Relaxed structures: AlB2N3

In AlB2N3, every N atom was replaced by P or As. Each began in the structure of AlB2N3, and the atoms and the lattice relaxed within its symmetry.

AlB2N3 (P-3m1), unstable to distortion according to a learned potential, relaxed in PBE+D3(BJ):
{"group": "P-3m1", "cell": {"a": 2.701, "c": 20.574}, "sites": [["Al", "2c", 0, 0, 0.094], ["B", "2c", 0, 0, 0.2533], ["B", "2c", 0, 0, 0.4174], ["N", "2d", "1/3", "2/3", 0.2536], ["N", "2d", "1/3", "2/3", 0.5826], ["N", "2d", "1/3", "2/3", 0.9326]]}

AlB2P3 (P-3m1), unstable to distortion according to a learned potential, relaxed in PBE+D3(BJ):
{"group": "P-3m1", "cell": {"a": 3.23, "c": 19.903}, "sites": [["Al", "2c", 0, 0, 0.1266], ["B", "2c", 0, 0, 0.2371], ["B", "2c", 0, 0, 0.4161], ["P", "2d", "1/3", "2/3", 0.2533], ["P", "2d", "1/3", "2/3", 0.5863], ["P", "2d", "1/3", "2/3", 0.9459]]}

AlB2As3 (P-3m1), unstable to distortion according to a learned potential, relaxed in PBE+D3(BJ):
{"group": "P-3m1", "cell": {"a": 3.359, "c": 19.866}, "sites": [["Al", "2c", 0, 0, 0.156], ["As", "2d", "1/3", "2/3", 0.2907], ["As", "2d", "1/3", "2/3", 0.58], ["As", "2d", "1/3", "2/3", 0.9237], ["B", "2c", 0, 0, 0.262], ["B", "2c", 0, 0, 0.4555]]}
